Relaxed structures: HfZrTi2W8

The amount of Nb in HfZrTi2W8 was varied, by putting it in place of one Ti atom (next to 1 Hf, 3 Ti and 12 W) in cells of 36 and 24 atoms. In each cell the atoms and the lattice relaxed.

Nb substituting for Ti (next to 1 Hf, 3 Ti and 12 W) in HfZrTi2W8 (P3m1), 16.7% Nb, relaxed in PBE:
{"group": "P31m", "cell": {"a": 9.322, "c": 8.62}, "sites": [["Hf", "1a", 0, 0, 0.9378], ["Hf", "2b", "1/3", "2/3", 0.9368], ["Nb", "1a", 0, 0, 0.5571], ["Ti", "2b", "1/3", "2/3", 0.5575], ["Ti", "3c", 0, 0.3347, 0.4425], ["W", "3c", 0, 0.4966, 0.7457], ["W", "3c", 0, 0.6664, 0.5002], ["W", "3c", 0, 0.6667, 0.0003], ["W", "3c", 0, 0.8366, 0.2542], ["W", "6d", 0.1635, 0.3336, 0.7458], ["W", "6d", 0.1701, 0.6668, 0.2545], ["Zr", "3c", 0, 0.3334, 0.062]]}

Nb substituting for Ti (next to 1 Hf, 3 Ti and 12 W) in HfZrTi2W8 (P3m1), 25% Nb, relaxed in PBE:
24
Lattice="5.3794 0 0 -2.6897 -4.6587 0 0 0 -17.2698" pbc="T T T"
W 2.69 -1.553 -17.264
Hf 0 -3.106 -16.724
W 2.69 -3.136 -15.071
W 1.318 -0.761 -15.071
W 4.061 -0.761 -15.071
Ti 0 -3.106 -13.452
W 2.69 -1.553 -12.955
Ti 0 0 -12.459
W 0 -4.628 -10.837
W -1.318 -2.345 -10.837
W 1.318 -2.345 -10.837
Zr 0 0 -9.17
W 2.69 -1.553 -8.645
Hf 0 -3.106 -8.097
W 2.69 -3.135 -6.445
W 1.319 -0.762 -6.445
W 4.06 -0.762 -6.445
Nb 0 -3.106 -4.809
W 2.69 -1.553 -4.32
Ti 0 0 -3.815
W 0 -4.63 -2.189
W -1.32 -2.344 -2.189
W 1.32 -2.344 -2.189
Zr 0 0 -0.534
